Relaxed structures: PbHg2ZnTe4

In PbHg2ZnTe4, every Zn atom was replaced by Be or Mg. Each began in the structure of PbHg2ZnTe4, and the atoms and the lattice relaxed within its symmetry.

PbHg2ZnTe4 (R3m), unstable to distortion according to a learned potential, relaxed in SOGGA (VASP):
{"group": "R3m", "cell": {"a": 4.503, "c": 47.584}, "sites": [["Hg", "3a", 0, 0, 0.5078], ["Hg", "3a", 0, 0, 0.9908], ["Pb", "3a", 0, 0, 0.7483], ["Te", "3a", 0, 0, 0.1944], ["Te", "3a", 0, 0, 0.4482], ["Te", "3a", 0, 0, 0.679], ["Te", "3a", 0, 0, 0.9314], ["Zn", "3a", 0, 0, 0.2501]]}

PbHg2ZnTe4 (R3m), unstable to distortion according to a learned potential, relaxed in LDA (SIESTA):
{"group": "R3m", "cell": {"a": 4.506, "c": 47.278}, "sites": [["Hg", "3a", 0, 0, 0.5075], ["Hg", "3a", 0, 0, 0.9914], ["Pb", "3a", 0, 0, 0.7479], ["Te", "3a", 0, 0, 0.1941], ["Te", "3a", 0, 0, 0.4478], ["Te", "3a", 0, 0, 0.6791], ["Te", "3a", 0, 0, 0.9317], ["Zn", "3a", 0, 0, 0.2503]]}

PbHg2BeTe4 (R3m), unstable to distortion according to a learned potential, relaxed in PBEsol (VASP):
{"group": "R3m", "cell": {"a": 4.433, "c": 47.327}, "sites": [["Be", "3a", 0, 0, 0.7507], ["Hg", "3a", 0, 0, 0.0116], ["Hg", "3a", 0, 0, 0.4906], ["Pb", "3a", 0, 0, 0.2517], ["Te", "3a", 0, 0, 0.0714], ["Te", "3a", 0, 0, 0.3214], ["Te", "3a", 0, 0, 0.5504], ["Te", "3a", 0, 0, 0.8022]]}

PbHg2BeTe4 (R3m), unstable to distortion according to a learned potential, relaxed in r2SCAN (VASP):
{"group": "R3m", "cell": {"a": 4.474, "c": 47.865}, "sites": [["Be", "3a", 0, 0, 0.7511], ["Hg", "3a", 0, 0, 0.0115], ["Hg", "3a", 0, 0, 0.4905], ["Pb", "3a", 0, 0, 0.2514], ["Te", "3a", 0, 0, 0.0714], ["Te", "3a", 0, 0, 0.3215], ["Te", "3a", 0, 0, 0.5504], ["Te", "3a", 0, 0, 0.8023]]}

PbHg2BeTe4 (R3m), unstable to distortion according to a learned potential, relaxed in SOGGA (VASP):
{"group": "R3m", "cell": {"a": 4.407, "c": 47.207}, "sites": [["Be", "3a", 0, 0, 0.7506], ["Hg", "3a", 0, 0, 0.0118], ["Hg", "3a", 0, 0, 0.4906], ["Pb", "3a", 0, 0, 0.2518], ["Te", "3a", 0, 0, 0.0714], ["Te", "3a", 0, 0, 0.3214], ["Te", "3a", 0, 0, 0.5503], ["Te", "3a", 0, 0, 0.8021]]}

PbHg2MgTe4 (R3m), unstable to distortion according to a learned potential, relaxed in PBEsol (VASP):
{"group": "R3m", "cell": {"a": 4.623, "c": 47.882}, "sites": [["Hg", "3a", 0, 0, 0.0067], ["Hg", "3a", 0, 0, 0.4935], ["Mg", "3a", 0, 0, 0.7496], ["Pb", "3a", 0, 0, 0.2514], ["Te", "3a", 0, 0, 0.0665], ["Te", "3a", 0, 0, 0.3204], ["Te", "3a", 0, 0, 0.5533], ["Te", "3a", 0, 0, 0.8087]]}

PbHg2MgTe4 (R3m), unstable to distortion according to a learned potential, relaxed in r2SCAN (VASP):
{"group": "R3m", "cell": {"a": 4.654, "c": 48.433}, "sites": [["Hg", "3a", 0, 0, 0.5069], ["Hg", "3a", 0, 0, 0.9929], ["Mg", "3a", 0, 0, 0.2504], ["Pb", "3a", 0, 0, 0.7489], ["Te", "3a", 0, 0, 0.1917], ["Te", "3a", 0, 0, 0.4469], ["Te", "3a", 0, 0, 0.6793], ["Te", "3a", 0, 0, 0.933]]}

PbHg2MgTe4 (R3m), unstable to distortion according to a learned potential, relaxed in SOGGA (VASP):
{"group": "R3m", "cell": {"a": 4.602, "c": 47.744}, "sites": [["Hg", "3a", 0, 0, 0.0067], ["Hg", "3a", 0, 0, 0.4935], ["Mg", "3a", 0, 0, 0.7497], ["Pb", "3a", 0, 0, 0.2514], ["Te", "3a", 0, 0, 0.0664], ["Te", "3a", 0, 0, 0.3204], ["Te", "3a", 0, 0, 0.5532], ["Te", "3a", 0, 0, 0.8087]]}

PbHg2MgTe4 (R3m), unstable to distortion according to a learned potential, relaxed in LDA (SIESTA):
{"group": "R3m", "cell": {"a": 4.597, "c": 47.299}, "sites": [["Hg", "3a", 0, 0, 0.5067], ["Hg", "3a", 0, 0, 0.9935], ["Mg", "3a", 0, 0, 0.2505], ["Pb", "3a", 0, 0, 0.7483], ["Te", "3a", 0, 0, 0.1912], ["Te", "3a", 0, 0, 0.4467], ["Te", "3a", 0, 0, 0.6796], ["Te", "3a", 0, 0, 0.9336]]}
